KLaCrO4 (Cmmm)

This crystal was modelled from KLaMoO4 (I4mm; itself made from Sr2RuO4 by substitution) by replacing Mo by Cr, then rearranging the K and La atoms into a pattern of space group Amm2.

How was it computed?
Quantum ESPRESSO relaxed the cell in PBE, with GBRV 1.5 ultrasoft PBE pseudopotentials, cutoffs of 45 Ry for the orbitals and 360 Ry for the density, and Gaussian smearing of 0.1 eV. A copy was also relaxed with the machine-learned potential CHGNet 0.3.0.

Computing times, on virtual CPUs of a shared server
Method | k-points | One run
PBE (Quantum ESPRESSO) | 6×6×6 | 6.3 min on 16 CPUs
HSEsol (VASP) | 3×3×3 | not given
CHGNet 0.3.0 | n/a | under 1 s on 1 CPU
One run is the wall time to compute the 14-atom cell from scratch, at fixed geometry with those k-points, plus any analysis of its bands, orbitals and charges, which differs between methods.

The density of states is a broadened average over interpolated bands, and can be 20% or more from the value at the Fermi level itself. PBE often misses the gap of magnetic compounds like this one. Bulk KLaCrO4 (Amm2 order with 67% unlike pairs) was computed with parallel spins. At its relaxed geometry under PBE, one antiparallel start ends within 15 meV per magnetic atom, so the true order is left open.

Where are the atoms?
data_KLaCrO4
_symmetry_space_group_name_H-M 'Cmmm'
_symmetry_Int_Tables_number 65
_cell_length_a 5.462
_cell_length_b 12.591
_cell_length_c 5.464
_cell_angle_alpha 90
_cell_angle_beta 90
_cell_angle_gamma 90
loop_
_atom_site_label
_atom_site_fract_x
_atom_site_fract_y
_atom_site_fract_z
O1 0 0.165 0
O2 0 0.3544 0.5
O3 0.2644 0 0.2334
K1 0 0.146 0.5
La1 0 0.3574 0
Cr1 0 0 0
Cr2 0 0.5 0.5

What does the calculation predict?
Property | PBE | CHGNet 0.3.0
Formation energy (eV/atom) | −2.366 | n/a
Spin moment per atom (μB) | 0.29 | n/a
Volume per atom (Å³) | 13.42 | 13.83
Density of states within 0.4 eV of E_F (states/eV per atom) | 0.36 | n/a

It has no band gap in PBE, and the states at the Fermi level are mainly Cr d and O p.

What is known of its stability?
At 0 K, CHGNet 0.3.0 finds it unstable, with imaginary vibration at the zone centre (down to 239i cm⁻¹).